Computed properties of Sn3Zn4S3Se4 (R3m)

Sn3Zn4S3Se4 was derived from Sn3Ge4S3Se4 (R3m; itself made from GeSe by substitution) by replacing Ge by Zn.

Method
We optimised the atoms and lattice with plane-wave PBEsol in VASP, keeping the symmetry. For comparison we relaxed it with the machine-learned potential PET-OMat-S.

Computing times, on virtual CPUs of a shared Intel Xeon server
Method | k-points | One run
PBEsol (VASP) | 9×9×9 | 4.5 min on 8 CPUs
r2SCAN (VASP) | 9×9×9 | 7.8 min on 16 CPUs
PET-OMat-S | n/a | under 1 s on 1 CPU
One run is the wall time to compute the 14-atom cell from scratch, at fixed geometry with those k-points, plus any analysis of its bands, orbitals and charges, which differs between methods.

A machine-learned potential finds that this structure, once disturbed, distorts and gains at least 135 meV per atom. The formation energy's elemental references include the S8 molecule.

Structure
The crystal is trigonal (R3m). Its primitive cell in extended XYZ format, in Å:
14
Lattice="-3.8968 0 0 1.9484 -3.3747 0 1.9484 1.1249 24.522" pbc="T T T"
S 0 0 16.856
S 0 0 4.934
S -1.948 -1.125 2.037
Zn 0 -2.25 24.055
Zn 0 0 20.748
Zn 1.948 -1.125 17.39
Zn 0 -2.25 2.571
Se 1.948 -1.125 23.284
Se 0 -2.25 19.972
Se 1.948 -1.125 12.615
Se 0 -2.25 8.634
Sn 0 -2.25 14.23
Sn 0 0 10.247
Sn -1.948 -1.125 6.342

Properties
Method | Formation energy (eV/atom) | Volume per atom (Å³)
PBEsol | −0.416 | 23.03
PET-OMat-S | −0.452 | 27.88

It has no band gap in PBEsol.

Stability
At 0 K, PET-OMat-S finds a vibration that is very soft or unstable.